Relaxed structures: WMoN2

A uniaxial stress strained WMoN2 along [0001]. Positive strain is tensile. The atoms and the rest of the lattice relaxed, so that the only stress is the imposed one.

WMoN2 (P-3m1), +0.5% uniaxial strain along [0001], relaxed in PBE (VASP):
{"group": "P-3m1", "cell": {"a": 2.853, "c": 5.78}, "sites": [["Mo", "1a", 0, 0, 0], ["N", "2d", "1/3", "2/3", 0.7487], ["W", "1b", 0, 0, 0.5]]}

WMoN2 (P-3m1), +1% uniaxial strain along [0001], relaxed in PBE (VASP):
{"group": "P-3m1", "cell": {"a": 2.85, "c": 5.809}, "sites": [["Mo", "1a", 0, 0, 0], ["N", "2d", "1/3", "2/3", 0.7487], ["W", "1b", 0, 0, 0.5]]}

WMoN2 (P-3m1), +1.5% uniaxial strain along [0001], relaxed in PBE (VASP):
{"group": "P-3m1", "cell": {"a": 2.846, "c": 5.838}, "sites": [["Mo", "1a", 0, 0, 0], ["N", "2d", "1/3", "2/3", 0.7487], ["W", "1b", 0, 0, 0.5]]}

WMoN2 (P-3m1), +1.5% uniaxial strain along [0001], other dimensions held, relaxed in PBE (VASP):
{"group": "P-3m1", "cell": {"a": 2.857, "c": 5.838}, "sites": [["Mo", "1a", 0, 0, 0], ["N", "2d", "1/3", "2/3", 0.7485], ["W", "1b", 0, 0, 0.5]]}
